Trigonal Ta3Co2NiSi3 from first principles

Ta3Co2NiSi3 was derived from V3Co2NiSi3 (P3m1; itself made from CoSi2 by substitution) by replacing V by Ta.

PBE: plane-wave DFT (VASP), gave the structure
PET-OMat-S: machine-learned potential, relaxed for itself
LDA: plane-wave DFT (our DFT code), relaxed for itself

Computing times, on virtual CPUs of a shared Intel Xeon (Granite Rapids) server
Method | k-points | One run
PBE (VASP) | 10×10×3 | not given
LDA (our DFT code) | 10×10×3 | 26 s on 1 CPU
r2SCAN (VASP) | 10×10×3 | not given
PET-OMat-S | n/a | under 1 s on 1 CPU
One run is the wall time to compute the 9-atom cell from scratch, at fixed geometry with those k-points, plus any analysis of its bands, orbitals and charges, which differs between methods.

The density of states is a broadened average over interpolated bands, and can be 20% or more from the value at the Fermi level itself. The properties listed below are for a state with no moment on Co or Ni.

The crystal is trigonal, P3m1 (No. 156), with a = 3.954 Å, c = 10.102 Å. Its sites are Si 1c (2/3, 1/3, 0.4167), 1b (1/3, 2/3, 0.5733), 1b (1/3, 2/3, 0.0953); Ta 1a (0, 0, 0.7312), 1c (2/3, 1/3, 0.9269), 1a (0, 0, 0.2585); Co 1c (2/3, 1/3, 0.6481), 1b (1/3, 2/3, 0.3379); Ni 1a (0, 0, 0.0121).

Method | Formation energy (eV/atom) | Volume per atom (Å³) | Bulk modulus (GPa) | Density of states at E_F (states/eV per atom)
PBE | −0.329 | 15.20 | n/a | 0.42
PET-OMat-S | −0.322 | 15.18 | 175 | n/a
LDA | −0.408 | 14.42 | n/a | 0.42

It has no band gap in PBE, and the states at the Fermi level are mainly Ta d and Co d.

At 0 K, PET-OMat-S finds no imaginary vibration in a supercell of 36 atoms.